Computed properties of YGaAlAs3 (C2221)

This crystal was built from InGaAlAs3 (C2221; itself made from AlAs by substitution) by replacing In by Y.

Structure relaxed by r2SCAN in our DFT code. Also run on that structure: the hybrid DSH (VASP). Relaxed separately: the hybrid HSE06 (our DFT code) and PBEsol (our DFT code).

Computing times, on virtual CPUs of a shared Intel Xeon server
Method | k-points | One run
r2SCAN (our DFT code) | 6×6×6 | 2.1 min on 8 CPUs
PBEsol (our DFT code) | 6×6×6 | 4 min on 8 CPUs
DSH (VASP) | 3×3×3 | not given
HSE06 (our DFT code) | 6×6×6 | 4.4 min on 16 CPUs
One run is the wall time to compute the 12-atom cell from scratch, at fixed geometry with those k-points, plus any analysis of its bands, orbitals and charges, which differs between methods. One run of DSH (VASP) leaves out the run for its permittivity.

DSH is the doubly screened hybrid on PBE, with full exact exchange at short range, a share 1/ε∞ at long range, and a range that follows from the valence electrons' density. By the cell's electronic permittivity in r2SCAN, 1/ε∞ is 10.7%.

Orthorhombic, C2221 (No. 20), with a = 6.070 Å, b = 17.407 Å, c = 5.958 Å
Al 4b (0, 0.2521, 1/4)
Ga 4b (0, 0.5854, 1/4)
As 8c (0.272, 0.1752, 0.030), 4a (0.715, 0, 0)
Y 4b (0, 0.0901, 3/4)

Y has 4 As at 2.77 Å; Al has 4 As at 2.50 to 2.51 Å; Ga has 4 As at 2.47 to 2.48 Å.

Property | r2SCAN | HSE06 | PBEsol | DSH
Band gap (eV) | 1.31 | 1.73 | 0.91 | 1.90
Formation energy (eV/atom) | −0.676 | −0.665 | −0.465 | n/a
Volume per atom (Å³) | 26.23 | 26.36 | 25.89 | n/a
Harmonic-mean electron mass (m_e) | 0.396 | 0.379 | 0.385 | n/a
Harmonic-mean hole mass (m_e) | 1.16 | 1.17 | 1.04 | n/a

In r2SCAN the gap is indirect; the valence edge is mainly As p; the conduction edge is mainly Y d and Ga s. The machine-learned potential MACE-MPA-0 has no result, as it relaxes the crystal to another structure.